SnGeC4N8 (Pm)

This crystal was derived from SnGeSi4N8 (Pm; itself made from Si3N4 by substitution) by replacing Si by C.

How was it computed?
PBE: plane-wave DFT (VASP), gave the structure
PBE0@PBE: hybrid DFT (GPAW), at the PBE geometry
PET-MAD-S 1.6: machine-learned potential, relaxed for itself

Computing times, on virtual CPUs of a shared server
Method | k-points | One run
PBE (VASP) | 4×8×4 | not given
GLLB-SC (GPAW) | 4×8×4 | 5.1 min on 2 CPUs
LAK (VASP) | 4×8×4 | not given
PBE0@PBE (GPAW) | 2×5×2 | 3.5 min on 2 CPUs
PET-MAD-S 1.6 | n/a | under 1 s on 1 CPU
One run is the wall time to compute the 14-atom cell from scratch, at fixed geometry with those k-points, plus any analysis of its bands, orbitals and charges, which differs between methods.

An atom moved by 1.0 Å as the cell relaxed, so its bonds may not be those that it was built with. A machine-learned potential finds that this structure, once disturbed, distorts and gains at least 406 meV per atom. The PBE0@PBE k-mesh misses a band edge, which was reached by a step of 0.45 eV along the PBE bands. The formation energy's elemental references include diamond-cubic C.

Where are the atoms?
The crystal is monoclinic (Pm). Its primitive cell in POSCAR format:
SnGeC4N8
1.0
7.1501 0 -0.5562
0 2.6989 0
-4.0241 0 6.9811
N C Ge Sn
8 4 1 1
Direct
0.3457 0 0.6378
0.6815 0.5 0.272
0.6317 0 0.9846
0.6858 0.5 0.7581
0.9846 0.5 0.2294
0.899 0 0.6767
0.2617 0.5 0.0358
0.4431 0 0.3378
0.5799 0 0.78
0.8264 0.5 0.7046
0.7473 0.5 0.1503
0.465 0.5 0.234
0.1864 0 0.3501
0.2619 0 0.8487

What is known of its stability?
At 0 K, PET-MAD-S 1.6 finds it unstable, with imaginary vibration at the zone centre (down to 446i cm⁻¹). In PBE it is unstable against its elements.

What does the calculation predict?
Band gap (eV): PBE gives 0.07, PBE0@PBE gives 1.84
Formation energy (eV/atom): PBE gives 0.774, PET-MAD-S 1.6 gives 0.705
Volume per atom (Å³): PBE gives 9.19, PET-MAD-S 1.6 gives 8.95